Relaxed structures: ZrTi4N2

One point defect at a time was put into ZrTi4N2: Ti vacancy (site 1 of 2); Zr-on-Ti antisite (site 1 of 2); Zr vacancy. The perfect cell has 28 atoms. Its lattice was held, and the atoms relaxed.

ZrTi4N2 (R-3m), relaxed in r2SCAN:
{"group": "R-3m", "cell": {"a": 3.005, "c": 37.32}, "sites": [["N", "6c", 0, 0, 0.2312], ["Ti", "6c", 0, 0, 0.1337], ["Ti", "6c", 0, 0, 0.4055], ["Zr", "3a", 0, 0, 0]]}

ZrTi4N2 (R-3m), relaxed in PBEsol:
{"group": "R-3m", "cell": {"a": 2.982, "c": 37.007}, "sites": [["N", "6c", 0, 0, 0.2312], ["Ti", "6c", 0, 0, 0.1336], ["Ti", "6c", 0, 0, 0.4055], ["Zr", "3a", 0, 0, 0]]}

A neutral Ti vacancy (site 1 of 2) in ZrTi4N2 (R-3m), 28-atom cell, relaxed in r2SCAN:
{"group": "R3m", "cell": {"a": 6.01, "c": 37.32}, "sites": [["N", "3a", 0, 0, 0.229], ["N", "3a", 0, 0, 0.7697], ["N", "9b", 0.0012, 0.5006, 0.2314], ["N", "9b", 0.1734, 0.3468, 0.1019], ["Ti", "3a", 0, 0, 0.4027], ["Ti", "3a", 0, 0, 0.5952], ["Ti", "3a", 0, 0, 0.8665], ["Ti", "9b", 0.0048, 0.5024, 0.1328], ["Ti", "9b", 0.1672, 0.3343, 0.9277], ["Ti", "9b", 0.1701, 0.3401, 0.1998], ["Ti", "9b", 0.1706, 0.3412, 0.7407], ["Zr", "3a", 0, 0, 0.001], ["Zr", "9b", 0.1667, 0.3335, 0.3331]]}

A neutral Ti vacancy (site 1 of 2) in ZrTi4N2 (R-3m), 28-atom cell, relaxed in PBEsol:
{"group": "R3m", "cell": {"a": 5.963, "c": 37.007}, "sites": [["N", "3a", 0, 0, 0.2293], ["N", "3a", 0, 0, 0.7697], ["N", "9b", 0.0012, 0.5006, 0.2313], ["N", "9b", 0.1726, 0.3451, 0.1019], ["Ti", "3a", 0, 0, 0.4027], ["Ti", "3a", 0, 0, 0.5951], ["Ti", "3a", 0, 0, 0.8668], ["Ti", "9b", 0.0046, 0.5023, 0.1328], ["Ti", "9b", 0.1673, 0.3347, 0.9278], ["Ti", "9b", 0.1694, 0.3388, 0.1997], ["Ti", "9b", 0.1701, 0.3402, 0.7406], ["Zr", "3a", 0, 0, 0.0009], ["Zr", "9b", 0.167, 0.334, 0.3332]]}

A neutral Zr-on-Ti antisite (site 1 of 2) in ZrTi4N2 (R-3m), 28-atom cell, relaxed in r2SCAN:
{"group": "R3m", "cell": {"a": 6.01, "c": 37.32}, "sites": [["N", "3a", 0, 0, 0.2331], ["N", "3a", 0, 0, 0.768], ["N", "9b", 0.1668, 0.3336, 0.5651], ["N", "9b", 0.1703, 0.3407, 0.1004], ["Ti", "3a", 0, 0, 0.4033], ["Ti", "3a", 0, 0, 0.5958], ["Ti", "3a", 0, 0, 0.8655], ["Ti", "9b", 0.0001, 0.5, 0.4046], ["Ti", "9b", 0.0014, 0.5007, 0.5952], ["Ti", "9b", 0.0022, 0.5011, 0.1326], ["Ti", "9b", 0.1675, 0.3351, 0.2013], ["Zr", "3a", 0, 0, 0.0001], ["Zr", "3a", 0, 0, 0.1374], ["Zr", "9b", 0.1668, 0.3336, 0.3332]]}

A neutral Zr-on-Ti antisite (site 1 of 2) in ZrTi4N2 (R-3m), 28-atom cell, relaxed in PBEsol:
{"group": "R3m", "cell": {"a": 5.963, "c": 37.007}, "sites": [["N", "3a", 0, 0, 0.2326], ["N", "3a", 0, 0, 0.7682], ["N", "9b", 0.167, 0.3341, 0.5652], ["N", "9b", 0.1702, 0.3404, 0.1004], ["Ti", "3a", 0, 0, 0.4033], ["Ti", "3a", 0, 0, 0.5956], ["Ti", "3a", 0, 0, 0.8659], ["Ti", "9b", 0.0006, 0.5003, 0.4046], ["Ti", "9b", 0.001, 0.5005, 0.5952], ["Ti", "9b", 0.0025, 0.5013, 0.1327], ["Ti", "9b", 0.168, 0.3359, 0.2012], ["Zr", "3a", 0, 0, 0.0001], ["Zr", "3a", 0, 0, 0.1371], ["Zr", "9b", 0.1669, 0.3337, 0.3331]]}
